Relaxed structures: Nb2Se3

Shear strain was applied to Nb2Se3 between [001] and [010]. The strain is the decrease of the right angle between them, in hundredths of a radian. Only the atoms relaxed in the strained cells.

Nb2Se3 (P21/m), relaxed in HISS:
{"group": "P2_1/m", "cell": {"a": 6.549, "b": 3.439, "c": 9.192, "beta": 104.16}, "sites": [["Nb", "2e", 0.1134, 0.75, 0.1329], ["Nb", "2e", 0.3232, 0.75, 0.503], ["Se", "2e", 0.0341, 0.25, 0.3426], ["Se", "2e", 0.2714, 0.25, 0.9877], ["Se", "2e", 0.4756, 0.25, 0.7031]]}

Nb2Se3 (P21/m), +1.5% shear strain between [001] and [010], relaxed in r2SCAN:
{"group": "P-1", "cell": {"a": 3.472, "b": 6.602, "c": 9.278, "alpha": 75.93, "beta": 89.14, "gamma": 89.79}, "sites": [["Nb", "2i", 0.2488, 0.1146, 0.866], ["Nb", "2i", 0.2495, 0.3215, 0.4975], ["Se", "2i", 0.244, 0.5244, 0.7021], ["Se", "2i", 0.2503, 0.9668, 0.3422], ["Se", "2i", 0.2575, 0.7301, 0.9877]]}

Nb2Se3 (P21/m), +1.5% shear strain between [001] and [010], relaxed in PBEsol:
{"group": "P-1", "cell": {"a": 3.378, "b": 6.52, "c": 9.123, "alpha": 76.39, "beta": 89.14, "gamma": 89.8}, "sites": [["Nb", "2i", 0.2493, 0.1133, 0.8639], ["Nb", "2i", 0.2499, 0.3141, 0.4975], ["Se", "2i", 0.2434, 0.5198, 0.7053], ["Se", "2i", 0.2499, 0.9779, 0.3429], ["Se", "2i", 0.2575, 0.7254, 0.9844]]}

Nb2Se3 (P21/m), +1.5% shear strain between [001] and [010], relaxed in HSE06:
{"group": "P-1", "cell": {"a": 3.441, "b": 6.567, "c": 9.193, "alpha": 75.79, "beta": 89.14, "gamma": 89.79}, "sites": [["Nb", "2i", 0.2492, 0.1139, 0.8661], ["Nb", "2i", 0.2498, 0.322, 0.4973], ["Se", "2i", 0.2439, 0.5242, 0.7036], ["Se", "2i", 0.2501, 0.9684, 0.3427], ["Se", "2i", 0.2572, 0.7286, 0.9871]]}

Nb2Se3 (P21/m), +1.5% shear strain between [001] and [010], relaxed in HISS:
{"group": "P-1", "cell": {"a": 3.437, "b": 6.552, "c": 9.192, "alpha": 75.83, "beta": 89.14, "gamma": 89.79}, "sites": [["Nb", "2i", 0.2485, 0.1133, 0.8672], ["Nb", "2i", 0.2502, 0.3233, 0.4971], ["Se", "2i", 0.2435, 0.5243, 0.7032], ["Se", "2i", 0.2503, 0.9659, 0.3426], ["Se", "2i", 0.2574, 0.7286, 0.9876]]}

Nb2Se3 (P21/m), +3% shear strain between [001] and [010], relaxed in r2SCAN:
{"group": "P-1", "cell": {"a": 3.472, "b": 6.602, "c": 9.279, "alpha": 75.93, "beta": 88.28, "gamma": 89.59}, "sites": [["Nb", "2i", 0.2476, 0.1148, 0.8661], ["Nb", "2i", 0.2489, 0.3215, 0.4975], ["Se", "2i", 0.238, 0.5245, 0.7022], ["Se", "2i", 0.2506, 0.9667, 0.3424], ["Se", "2i", 0.265, 0.7303, 0.9876]]}

Nb2Se3 (P21/m), +3% shear strain between [001] and [010], relaxed in PBEsol:
{"group": "P-1", "cell": {"a": 3.378, "b": 6.52, "c": 9.123, "alpha": 76.39, "beta": 88.28, "gamma": 89.6}, "sites": [["Nb", "2i", 0.2488, 0.1134, 0.864], ["Nb", "2i", 0.2498, 0.3141, 0.4975], ["Se", "2i", 0.2368, 0.52, 0.7054], ["Se", "2i", 0.2498, 0.9778, 0.343], ["Se", "2i", 0.265, 0.7256, 0.9842]]}

Nb2Se3 (P21/m), +3% shear strain between [001] and [010], relaxed in HSE06:
{"group": "P-1", "cell": {"a": 3.442, "b": 6.567, "c": 9.194, "alpha": 75.79, "beta": 88.28, "gamma": 89.59}, "sites": [["Nb", "2i", 0.2482, 0.1141, 0.8661], ["Nb", "2i", 0.2494, 0.3219, 0.4973], ["Se", "2i", 0.2379, 0.5241, 0.7036], ["Se", "2i", 0.2503, 0.9684, 0.3429], ["Se", "2i", 0.2644, 0.7288, 0.9869]]}

Nb2Se3 (P21/m), +3% shear strain between [001] and [010], relaxed in HISS:
{"group": "P-1", "cell": {"a": 3.437, "b": 6.552, "c": 9.193, "alpha": 75.83, "beta": 88.28, "gamma": 89.59}, "sites": [["Nb", "2i", 0.2467, 0.1135, 0.8673], ["Nb", "2i", 0.2503, 0.3233, 0.4971], ["Se", "2i", 0.2371, 0.5243, 0.7033], ["Se", "2i", 0.2507, 0.9658, 0.3427], ["Se", "2i", 0.2648, 0.7288, 0.9873]]}

Nb2Se3 (P21/m), +4.5% shear strain between [001] and [010], relaxed in r2SCAN:
{"group": "P-1", "cell": {"a": 3.473, "b": 6.602, "c": 9.28, "alpha": 75.93, "beta": 87.42, "gamma": 89.38}, "sites": [["Nb", "2i", 0.2465, 0.115, 0.8662], ["Nb", "2i", 0.2484, 0.3215, 0.4975], ["Se", "2i", 0.2319, 0.5245, 0.7023], ["Se", "2i", 0.2512, 0.9667, 0.3427], ["Se", "2i", 0.2726, 0.7306, 0.9873]]}

Nb2Se3 (P21/m), +4.5% shear strain between [001] and [010], relaxed in PBEsol:
{"group": "P-1", "cell": {"a": 3.379, "b": 6.52, "c": 9.125, "alpha": 76.39, "beta": 87.42, "gamma": 89.39}, "sites": [["Nb", "2i", 0.2482, 0.1137, 0.8641], ["Nb", "2i", 0.2496, 0.3143, 0.4975], ["Se", "2i", 0.2304, 0.5202, 0.7056], ["Se", "2i", 0.25, 0.9777, 0.3434], ["Se", "2i", 0.2726, 0.7258, 0.9839]]}

Nb2Se3 (P21/m), +4.5% shear strain between [001] and [010], relaxed in HSE06:
{"group": "P-1", "cell": {"a": 3.442, "b": 6.567, "c": 9.196, "alpha": 75.78, "beta": 87.42, "gamma": 89.38}, "sites": [["Nb", "2i", 0.2473, 0.1143, 0.8662], ["Nb", "2i", 0.2491, 0.3219, 0.4972], ["Se", "2i", 0.2318, 0.5242, 0.7037], ["Se", "2i", 0.2506, 0.9683, 0.3432], ["Se", "2i", 0.2716, 0.7291, 0.9866]]}

Nb2Se3 (P21/m), +4.5% shear strain between [001] and [010], relaxed in HISS:
{"group": "P-1", "cell": {"a": 3.438, "b": 6.552, "c": 9.194, "alpha": 75.83, "beta": 87.42, "gamma": 89.38}, "sites": [["Nb", "2i", 0.2446, 0.1138, 0.8676], ["Nb", "2i", 0.2505, 0.3233, 0.4971], ["Se", "2i", 0.2306, 0.5244, 0.7033], ["Se", "2i", 0.2512, 0.9656, 0.3429], ["Se", "2i", 0.2725, 0.7291, 0.9869]]}
